Relaxed structures: TiMo3Al12

In TiMo3Al12, one Mo atom in 6 (site 1 of 3) was replaced by Nb or W. All runs used one cell of 32 atoms, in which the atoms and the lattice relaxed.

TiMo3Al12 (Cm), relaxed in r2SCAN:
{"group": "Cm", "cell": {"a": 16.538, "b": 3.585, "c": 8.401, "beta": 102.79}, "sites": [["Al", "2a", 0.0625, 0, 0.9169], ["Al", "2a", 0.0659, 0, 0.4181], ["Al", "2a", 0.0659, 0.5, 0.6745], ["Al", "2a", 0.187, 0, 0.2204], ["Al", "2a", 0.1875, 0.5, 0.9678], ["Al", "2a", 0.1888, 0.5, 0.4783], ["Al", "2a", 0.3103, 0, 0.5205], ["Al", "2a", 0.3109, 0, 0.0313], ["Al", "2a", 0.3119, 0.5, 0.7795], ["Al", "2a", 0.433, 0, 0.324], ["Al", "2a", 0.4335, 0.5, 0.5768], ["Al", "2a", 0.4403, 0.5, 0.0883], ["Mo", "2a", 0.0723, 0.5, 0.1786], ["Mo", "2a", 0.195, 0, 0.726], ["Mo", "2a", 0.3039, 0.5, 0.2716], ["Ti", "2a", 0.4311, 0, 0.8274]]}

TiMo3Al12 (Cm), relaxed in PBEsol:
{"group": "Cm", "cell": {"a": 16.521, "b": 3.573, "c": 8.405, "beta": 102.74}, "sites": [["Al", "2a", 0.062, 0, 0.9181], ["Al", "2a", 0.066, 0.5, 0.6765], ["Al", "2a", 0.0661, 0, 0.4181], ["Al", "2a", 0.1873, 0, 0.2206], ["Al", "2a", 0.1875, 0.5, 0.9684], ["Al", "2a", 0.1888, 0.5, 0.4784], ["Al", "2a", 0.3103, 0, 0.5203], ["Al", "2a", 0.311, 0, 0.0309], ["Al", "2a", 0.3117, 0.5, 0.7793], ["Al", "2a", 0.4331, 0, 0.3219], ["Al", "2a", 0.4333, 0.5, 0.5771], ["Al", "2a", 0.4404, 0.5, 0.0867], ["Mo", "2a", 0.0726, 0.5, 0.1791], ["Mo", "2a", 0.1947, 0, 0.726], ["Mo", "2a", 0.3044, 0.5, 0.2718], ["Ti", "2a", 0.4304, 0, 0.8268]]}

TiMo3Al12 (Cm), relaxed in HSE06:
{"group": "Cm", "cell": {"a": 16.548, "b": 3.558, "c": 8.432, "beta": 102.27}, "sites": [["Al", "2a", 0.0631, 0, 0.9206], ["Al", "2a", 0.0649, 0, 0.4193], ["Al", "2a", 0.0676, 0.5, 0.6791], ["Al", "2a", 0.1862, 0, 0.2215], ["Al", "2a", 0.1883, 0.5, 0.968], ["Al", "2a", 0.1885, 0.5, 0.4803], ["Al", "2a", 0.3101, 0, 0.5179], ["Al", "2a", 0.3104, 0, 0.0315], ["Al", "2a", 0.3123, 0.5, 0.7782], ["Al", "2a", 0.431, 0, 0.3193], ["Al", "2a", 0.4337, 0.5, 0.5735], ["Al", "2a", 0.4411, 0.5, 0.087], ["Mo", "2a", 0.072, 0.5, 0.1802], ["Mo", "2a", 0.1963, 0, 0.7273], ["Mo", "2a", 0.3024, 0.5, 0.2701], ["Ti", "2a", 0.4319, 0, 0.8262]]}

Nb substituting for Mo (site 1 of 3) in TiMo3Al12 (Cm), 1 in 6, relaxed in r2SCAN:
32
Lattice="0.0004 7.2684 0.0005 1.8479 -0.0004 -8.1718 -8.2561 -1.8175 0.095" pbc="T T T"
Al -1.334 1.81 -7.859
Al -1.355 5.457 -7.885
Al 0.662 -0.083 -7.427
Al 0.659 3.716 -7.42
Nb -5.645 -0.001 -6.725
Mo -5.545 3.634 -6.635
Al -3.739 1.823 -6.314
Al -3.733 5.444 -6.314
Mo -1.919 0 -5.917
Mo -1.906 3.633 -5.907
Al 0.123 1.812 -5.504
Al 0.136 5.455 -5.448
Al -6.1 1.838 -4.661
Al -6.096 5.43 -4.659
Al -4.171 0.001 -4.215
Al -4.161 3.633 -4.202
Al -2.246 1.814 -3.872
Al -2.245 5.453 -3.865
Al -0.31 -0.002 -3.428
Al -0.313 3.636 -3.43
Al -6.543 0.004 -2.597
Al -6.553 3.63 -2.619
Mo -4.502 1.823 -2.174
Mo -4.509 5.445 -2.185
Al -2.673 0.006 -1.762
Al -2.669 3.628 -1.755
Ti -0.833 5.451 -1.415
Ti -0.739 1.817 -1.331
Al -7.048 1.895 -0.63
Al -7.046 5.374 -0.637
Al -5.104 0 -0.227
Al -5.07 3.633 -0.202

Nb substituting for Mo (site 1 of 3) in TiMo3Al12 (Cm), 1 in 6, relaxed in PBEsol:
32
Lattice="0.0007 7.2428 0.0007 1.8426 -0.0006 -8.177 -8.2481 -1.8115 0.0915" pbc="T T T"
Al -1.342 1.803 -7.869
Al -1.352 5.437 -7.894
Al 0.666 -0.077 -7.444
Al 0.663 3.697 -7.438
Nb -5.636 -0.002 -6.722
Mo -5.544 3.621 -6.641
Al -3.737 1.816 -6.317
Al -3.73 5.425 -6.318
Mo -1.914 0 -5.922
Mo -1.902 3.618 -5.913
Al 0.122 1.806 -5.524
Al 0.137 5.435 -5.472
Al -6.093 1.831 -4.667
Al -6.089 5.411 -4.665
Al -4.169 0 -4.219
Al -4.158 3.62 -4.207
Al -2.244 1.808 -3.878
Al -2.244 5.434 -3.871
Al -0.314 -0.003 -3.429
Al -0.316 3.624 -3.43
Al -6.537 0.003 -2.585
Al -6.548 3.618 -2.609
Mo -4.503 1.817 -2.177
Mo -4.505 5.425 -2.187
Al -2.672 0.008 -1.766
Al -2.667 3.613 -1.759
Ti -0.838 5.433 -1.416
Ti -0.745 1.81 -1.341
Al -7.052 1.884 -0.622
Al -7.05 5.359 -0.628
Al -5.097 -0.001 -0.224
Al -5.068 3.622 -0.201

Nb substituting for Mo (site 1 of 3) in TiMo3Al12 (Cm), 1 in 6, relaxed in HSE06:
32
Lattice="0.0004 7.2041 0.0003 1.8228 -0.0002 -8.2088 -8.2782 -1.8014 0.0651" pbc="T T T"
Al -1.38 1.789 -7.901
Al -1.39 5.413 -7.939
Al 0.644 -0.125 -7.476
Al 0.636 3.727 -7.464
Nb -5.715 -0.002 -6.82
Mo -5.571 3.603 -6.657
Al -3.784 1.804 -6.357
Al -3.769 5.399 -6.359
Mo -1.97 0.005 -5.968
Mo -1.949 3.596 -5.952
Al 0.082 1.792 -5.586
Al 0.095 5.412 -5.489
Al -6.155 1.813 -4.698
Al -6.151 5.39 -4.692
Al -4.199 -0.001 -4.232
Al -4.197 3.603 -4.227
Al -2.271 1.799 -3.932
Al -2.258 5.404 -3.908
Al -0.31 0.006 -3.464
Al -0.312 3.596 -3.474
Al -6.55 0.008 -2.584
Al -6.56 3.593 -2.634
Mo -4.502 1.802 -2.191
Mo -4.516 5.401 -2.21
Al -2.677 0.008 -1.789
Al -2.68 3.594 -1.783
Ti -0.854 5.4 -1.457
Ti -0.707 1.804 -1.294
Al -7.067 5.286 -0.651
Al -7.069 1.919 -0.636
Al -5.116 -0.004 -0.252
Al -5.061 3.605 -0.218

W substituting for Mo (site 1 of 3) in TiMo3Al12 (Cm), 1 in 6, relaxed in r2SCAN:
32
Lattice="0.0002 7.1937 0 1.8041 0 -8.185 -8.257 -1.7986 0.0511" pbc="T T T"
Al -1.385 1.796 -7.91
Al -1.381 5.398 -7.913
Al 0.655 -0.013 -7.451
Al 0.653 3.61 -7.451
W -5.605 -0.001 -6.695
Mo -5.587 3.597 -6.681
Al -3.767 1.802 -6.349
Al -3.765 5.392 -6.349
Mo -1.93 0.001 -5.945
Mo -1.929 3.596 -5.945
Al 0.115 1.798 -5.529
Al 0.11 5.396 -5.515
Al -6.121 1.799 -4.713
Al -6.121 5.394 -4.712
Al -4.2 -0.001 -4.244
Al -4.195 3.597 -4.236
Al -2.267 1.797 -3.905
Al -2.264 5.397 -3.903
Al -0.329 0.002 -3.457
Al -0.331 3.594 -3.458
Al -6.576 0 -2.626
Al -6.576 3.596 -2.628
Mo -4.537 1.798 -2.21
Mo -4.534 5.396 -2.21
Al -2.697 0.004 -1.785
Al -2.697 3.593 -1.784
Ti -0.807 1.798 -1.387
Ti -0.822 5.395 -1.406
Al -7.071 1.808 -0.638
Al -7.071 5.386 -0.639
Al -5.109 -0.001 -0.233
Al -5.099 3.598 -0.234

W substituting for Mo (site 1 of 3) in TiMo3Al12 (Cm), 1 in 6, relaxed in PBEsol:
32
Lattice="0.0003 7.1604 0.0001 1.7996 0 -8.1957 -8.2537 -1.7904 0.0474" pbc="T T T"
Al -1.383 1.788 -7.926
Al -1.379 5.372 -7.927
Al 0.656 -0.009 -7.477
Al 0.655 3.589 -7.476
W -5.595 -0.001 -6.697
Mo -5.58 3.581 -6.687
Al -3.758 1.794 -6.358
Al -3.756 5.366 -6.357
Mo -1.919 0 -5.951
Mo -1.919 3.579 -5.952
Al 0.119 1.789 -5.555
Al 0.117 5.371 -5.544
Al -6.115 1.792 -4.723
Al -6.115 5.368 -4.722
Al -4.201 -0.001 -4.251
Al -4.196 3.58 -4.244
Al -2.268 1.788 -3.914
Al -2.265 5.372 -3.912
Al -0.336 0.002 -3.46
Al -0.338 3.578 -3.461
Al -6.578 0 -2.613
Al -6.578 3.58 -2.613
Mo -4.544 1.789 -2.216
Mo -4.54 5.371 -2.215
Al -2.705 0.003 -1.791
Al -2.705 3.577 -1.79
Ti -0.827 1.79 -1.403
Ti -0.836 5.37 -1.415
Al -7.081 1.796 -0.631
Al -7.081 5.364 -0.632
Al -5.107 -0.001 -0.229
Al -5.099 3.581 -0.231

W substituting for Mo (site 1 of 3) in TiMo3Al12 (Cm), 1 in 6, relaxed in HSE06:
32
Lattice="0 7.147 -0.0001 1.7782 0.0002 -8.2219 -8.2585 -1.7868 0.0249" pbc="T T T"
Al -1.405 5.366 -7.968
Al -1.434 1.781 -7.943
Al 0.644 -0.063 -7.501
Al 0.64 3.637 -7.5
W -5.661 -0.002 -6.756
Mo -5.599 3.576 -6.709
Al -3.807 1.787 -6.382
Al -3.795 5.36 -6.387
Mo -1.974 0.003 -5.996
Mo -1.967 3.57 -5.992
Al 0.073 1.785 -5.612
Al 0.071 5.362 -5.562
Al -6.155 1.791 -4.748
Al -6.154 5.356 -4.748
Al -4.223 -0.002 -4.264
Al -4.215 3.576 -4.256
Al -2.281 1.786 -3.958
Al -2.272 5.362 -3.945
Al -0.329 0.003 -3.493
Al -0.333 3.571 -3.497
Al -6.563 0.004 -2.62
Al -6.567 3.569 -2.633
Mo -4.53 1.786 -2.225
Mo -4.518 5.361 -2.228
Al -2.693 0.016 -1.814
Al -2.692 3.558 -1.808
Ti -0.766 1.786 -1.379
Ti -0.84 5.361 -1.441
Al -7.075 1.837 -0.637
Al -7.077 5.31 -0.644
Al -5.108 -0.008 -0.261
Al -5.081 3.582 -0.243
